Tetragonal Pb5Cl2Br8 from first principles

Pb5Cl2Br8 was derived from Sr5Cl2Br8 (P4/n) by replacing Sr by Ba, then replacing Ba by Pb.

How was it computed?
Our DFT code relaxed the cell in PBEsol, with our DFT code's soft PAW datasets, plane waves to 420 eV, Gaussian smearing of 0.02 eV. That geometry also served for the hybrid HSE06@PBE (GPAW). A copy was also relaxed with the machine-learned potential PET-MAD-S 1.6 and r2SCAN (our DFT code).

Computing times, on virtual CPUs of a shared Intel Xeon (Granite Rapids) server
Method | k-points | One run
PBEsol (our DFT code) | 2×2×3 | 39 s on 2 CPUs
r2SCAN (our DFT code) | 2×2×3 | 88 s on 2 CPUs
HSE06@PBE (GPAW) | 1×1×2 | not given
PET-MAD-S 1.6 | n/a | under 1 s on 1 CPU
One run is the wall time to compute the 30-atom cell from scratch, at fixed geometry with those k-points, plus any analysis of its bands, orbitals and charges, which differs between methods.

Spin-orbit coupling is left out of the properties listed below, though the crystal holds Pb. The formation energy's elemental references include the Br2 molecule.

What does the calculation predict?
Band gap (eV): PBEsol gives 2.48, HSE06@PBE gives 3.40, r2SCAN gives 2.97
Formation energy (eV/atom): PBEsol gives −1.075, PET-MAD-S 1.6 gives −1.237, r2SCAN gives −1.230
Volume per atom (Å³): PBEsol gives 29.36, PET-MAD-S 1.6 gives 30.68, r2SCAN gives 30.63
Bulk modulus (GPa): PBEsol gives 33
Mean electronic permittivity: PBEsol gives 6.27
Shear modulus (GPa): PBEsol gives 13
Debye temperature from elasticity (K): PBEsol gives 154
Highest TO phonon at Γ (cm⁻¹): PBEsol gives 187, PET-MAD-S 1.6 gives 191

In PBEsol the valence edge is mainly Br p; the conduction edge is mainly Pb p.

What is known of its stability?
At 0 K, PBEsol finds no imaginary vibration at the zone centre, though PET-MAD-S 1.6 finds a vibration that is very soft or unstable.

Where are the atoms?
Tetragonal, P4/n (No. 85, origin choice 1), with a = 11.292 Å, c = 6.908 Å
Cl 2b (0, 0, 1/2), 2a (0, 0, 0)
Br 8g (0.0878, 0.2889, 0.114), 8g (0.2850, 0.0884, 0.371)
Pb 2c (1/2, 0, 0.131), 8g (0.3488, 0.3503, 0.249)